Relaxed structures: In4AlPAs4

Biaxial strain was applied to In4AlPAs4 in the (010) plane. Positive strain is tensile. Indices refer to the conventional cell of the ordered crystal (Cm). The atoms and the rest of the lattice relaxed, so that the only stress is the imposed one.

In4AlPAs4 (Cm), -1% biaxial strain in the (010) plane, relaxed in r2SCAN (VASP):
{"group": "Cm", "cell": {"a": 13.878, "b": 4.246, "c": 10.258, "beta": 119.53}, "sites": [["Al", "2a", 0.2949, 0.5, 0.9424], ["As", "2a", 0.1039, 0.5, 0.4082], ["As", "2a", 0.2942, 0.5, 0.1802], ["As", "2a", 0.4044, 0, 0.5993], ["As", "2a", 0.4869, 0.5, 0.9944], ["In", "2a", 0.0087, 0, 0.7536], ["In", "2a", 0.0942, 0.5, 0.1468], ["In", "2a", 0.2047, 0, 0.5659], ["In", "2a", 0.3957, 0, 0.3388], ["P", "2a", 0.2125, 0, 0.8204]]}

In4AlPAs4 (Cm), -1% biaxial strain in the (010) plane, relaxed in PBEsol (VASP):
{"group": "Cm", "cell": {"a": 13.84, "b": 4.241, "c": 10.225, "beta": 119.58}, "sites": [["Al", "2a", 0.2056, 0, 0.0585], ["As", "2a", 0.0126, 0, 0.0055], ["As", "2a", 0.0956, 0.5, 0.4005], ["As", "2a", 0.2057, 0, 0.8194], ["As", "2a", 0.396, 0, 0.5915], ["In", "2a", 0.1044, 0.5, 0.6613], ["In", "2a", 0.2954, 0.5, 0.4339], ["In", "2a", 0.4058, 0, 0.8531], ["In", "2a", 0.4912, 0.5, 0.2466], ["P", "2a", 0.2877, 0.5, 0.1798]]}

In4AlPAs4 (Cm), -2% biaxial strain in the (010) plane, relaxed in r2SCAN (VASP):
{"group": "Cm", "cell": {"a": 13.738, "b": 4.278, "c": 10.154, "beta": 119.53}, "sites": [["Al", "2a", 0.2943, 0.5, 0.9415], ["As", "2a", 0.1046, 0.5, 0.4093], ["As", "2a", 0.2946, 0.5, 0.1808], ["As", "2a", 0.4051, 0, 0.6001], ["As", "2a", 0.4874, 0.5, 0.9951], ["In", "2a", 0.0083, 0, 0.7526], ["In", "2a", 0.0933, 0.5, 0.1459], ["In", "2a", 0.2041, 0, 0.5653], ["In", "2a", 0.3948, 0, 0.3375], ["P", "2a", 0.2134, 0, 0.8218]]}

In4AlPAs4 (Cm), -2% biaxial strain in the (010) plane, relaxed in PBEsol (VASP):
{"group": "Cm", "cell": {"a": 13.7, "b": 4.274, "c": 10.122, "beta": 119.58}, "sites": [["Al", "2a", 0.2938, 0.5, 0.9405], ["As", "2a", 0.1047, 0.5, 0.4098], ["As", "2a", 0.2947, 0.5, 0.1811], ["As", "2a", 0.4052, 0, 0.6003], ["As", "2a", 0.4878, 0.5, 0.9952], ["In", "2a", 0.0085, 0, 0.7524], ["In", "2a", 0.0933, 0.5, 0.146], ["In", "2a", 0.2041, 0, 0.5656], ["In", "2a", 0.3947, 0, 0.3373], ["P", "2a", 0.2133, 0, 0.8218]]}

In4AlPAs4 (Cm), -3% biaxial strain in the (010) plane, relaxed in r2SCAN (VASP):
{"group": "Cm", "cell": {"a": 13.598, "b": 4.312, "c": 10.051, "beta": 119.53}, "sites": [["Al", "2a", 0.2063, 0, 0.0596], ["As", "2a", 0.0121, 0, 0.0041], ["As", "2a", 0.0941, 0.5, 0.3989], ["As", "2a", 0.2049, 0, 0.8186], ["As", "2a", 0.3946, 0, 0.5894], ["In", "2a", 0.1061, 0.5, 0.6639], ["In", "2a", 0.2965, 0.5, 0.4353], ["In", "2a", 0.4076, 0, 0.8552], ["In", "2a", 0.4921, 0.5, 0.2485], ["P", "2a", 0.2856, 0.5, 0.1766]]}

In4AlPAs4 (Cm), -3% biaxial strain in the (010) plane, relaxed in PBEsol (VASP):
{"group": "Cm", "cell": {"a": 13.56, "b": 4.31, "c": 10.019, "beta": 119.58}, "sites": [["Al", "2a", 0.293, 0.5, 0.9393], ["As", "2a", 0.1056, 0.5, 0.4112], ["As", "2a", 0.2951, 0.5, 0.1818], ["As", "2a", 0.406, 0, 0.6013], ["As", "2a", 0.4883, 0.5, 0.996], ["In", "2a", 0.0081, 0, 0.7512], ["In", "2a", 0.0922, 0.5, 0.1448], ["In", "2a", 0.2035, 0, 0.565], ["In", "2a", 0.3937, 0, 0.3357], ["P", "2a", 0.2145, 0, 0.8237]]}

In4AlPAs4 (Cm), -3% biaxial strain in the (010) plane, other dimensions held, relaxed in r2SCAN (VASP):
{"group": "Cm", "cell": {"a": 13.598, "b": 4.216, "c": 10.051, "beta": 119.53}, "sites": [["Al", "2a", 0.2941, 0.5, 0.941], ["As", "2a", 0.1046, 0.5, 0.4096], ["As", "2a", 0.2943, 0.5, 0.1801], ["As", "2a", 0.4051, 0, 0.5997], ["As", "2a", 0.4871, 0.5, 0.9948], ["In", "2a", 0.0087, 0, 0.7529], ["In", "2a", 0.0934, 0.5, 0.1463], ["In", "2a", 0.2045, 0, 0.5661], ["In", "2a", 0.3946, 0, 0.3371], ["P", "2a", 0.2137, 0, 0.8224]]}

In4AlPAs4 (Cm), -3% biaxial strain in the (010) plane, other dimensions held, relaxed in PBEsol (VASP):
{"group": "Cm", "cell": {"a": 13.56, "b": 4.21, "c": 10.019, "beta": 119.58}, "sites": [["Al", "2a", 0.2936, 0.5, 0.94], ["As", "2a", 0.1047, 0.5, 0.4101], ["As", "2a", 0.2942, 0.5, 0.1803], ["As", "2a", 0.4051, 0, 0.5998], ["As", "2a", 0.4875, 0.5, 0.9949], ["In", "2a", 0.0089, 0, 0.7527], ["In", "2a", 0.0933, 0.5, 0.1465], ["In", "2a", 0.2045, 0, 0.5664], ["In", "2a", 0.3945, 0, 0.3369], ["P", "2a", 0.2137, 0, 0.8225]]}
